Pd2Se2TeS (P21)

Pd2Se2TeS was modelled from PdSeS (Pca21; itself made from PdS2 by substitution) by replacing 50% of the S by Te in an ordered pattern.

The geometry is from PBEsol (VASP, 450 eV cutoff) under symmetry constraints. Values from the machine-learned potential PET-OMAD-S and revTPSS (VASP) follow a separate relaxation.

Computing times, on virtual CPUs of a shared server
Method | k-points | One run
PBEsol (VASP) | 6×6×5 | 3.3 min on 2 CPUs
revTPSS (VASP) | 6×6×5 | 3.6 min on 8 CPUs
PET-OMAD-S | n/a | under 1 s on 1 CPU
One run is the wall time to compute the 12-atom cell from scratch, at fixed geometry with those k-points, plus any analysis of its bands, orbitals and charges, which differs between methods.

An atom moved by 1.1 Å as the cell relaxed, so its bonds may not be those that it was built with. Spin-orbit coupling is left out of the properties listed below, though the crystal holds Te. The formation energy's elemental references include the S8 molecule.

Property | PBEsol | PET-OMAD-S | revTPSS
Band gap (eV) | 0.67 | n/a | 0.88
Formation energy (eV/atom) | −0.263 | −0.267 | n/a
Volume per atom (Å³) | 22.94 | 22.82 | 23.67
Bulk modulus (GPa) | n/a | 39 | n/a
Harmonic-mean hole mass (m_e) | 0.82 | n/a | n/a

In PBEsol the gap is indirect. Local-orbital PBE in the program CP2K disagrees on the volume per atom, giving 26.29 Å³.

At 0 K, PET-OMAD-S finds no imaginary vibration in a supercell of 48 atoms.

The crystal is monoclinic (P21). Its primitive cell in extended XYZ format, in Å:
12
Lattice="5.856 -0.0073 0 -0.0077 5.6527 0 0 0 8.3174" pbc="T T T"
Te 5.768 2.652 7.278
Te 0.08 2.993 3.119
S 2.968 1.388 3.636
S 2.88 4.258 7.795
Se 1.432 5.537 0.692
Se 4.416 0.108 4.85
Se 1.462 4.194 4.999
Se 4.386 1.452 0.841
Pd 0.813 0.741 4.161
Pd 3.666 3.535 4.186
Pd 2.183 2.111 0.028
Pd 5.036 4.904 0.002